PbZnTe2 (P4/mmm)

PbZnTe2 was built from PbCdSe2 (P4/mmm; itself made from PbSnTe2 by substitution) by replacing Se by Te, then replacing Cd by Zn.

Method
PBEsol: plane-wave DFT (GPAW), gave the structure
PET-MAD-S 1.6: machine-learned potential, relaxed for itself

Computing times, on virtual CPUs of a shared server
Method | k-points | One run
PBEsol (GPAW) | 8×8×6 | 98 s on 2 CPUs
TPSS (VASP) | 8×8×6 | not given
HSE06 (VASP) | 5×5×3 | not given
PET-MAD-S 1.6 | n/a | under 1 s on 1 CPU
One run is the wall time to compute the 4-atom cell from scratch, at fixed geometry with those k-points, plus any analysis of its bands, orbitals and charges, which differs between methods.

A machine-learned potential finds that this structure, once disturbed, distorts and gains at least 135 meV per atom. The density of states is a broadened average over interpolated bands, and can be 20% or more from the value at the Fermi level itself. The Fermi velocity is from interpolated bands, which at times puts it 10 to 20% too low.

Structure
data_PbZnTe2
_symmetry_space_group_name_H-M 'P4/mmm'
_symmetry_Int_Tables_number 123
_cell_length_a 4.322
_cell_length_b 4.322
_cell_length_c 6.066
_cell_angle_alpha 90
_cell_angle_beta 90
_cell_angle_gamma 90
loop_
_atom_site_label
_atom_site_fract_x
_atom_site_fract_y
_atom_site_fract_z
Te1 0 0 0.5
Te2 0.5 0.5 0
Zn1 0.5 0.5 0.5
Pb1 0 0 0

Properties
Property | Method and value
Formation energy (eV/atom) | PBEsol gives −0.137, PET-MAD-S 1.6 gives −0.259
Volume per atom (Å³) | PBEsol gives 28.33, PET-MAD-S 1.6 gives 29.87
Bulk modulus (GPa) | PET-MAD-S 1.6 gives 44
Density of states at E_F (states/eV per atom) | PBEsol gives 0.29
Highest phonon at Γ (cm⁻¹) | PET-MAD-S 1.6 gives 107
Mean Fermi velocity (10⁵ m/s) | PBEsol gives 6.0

It has no band gap in PBEsol.

Stability
At 0 K, PBEsol in the program VASP finds it unstable, with imaginary vibration at the zone centre (down to 71i cm⁻¹).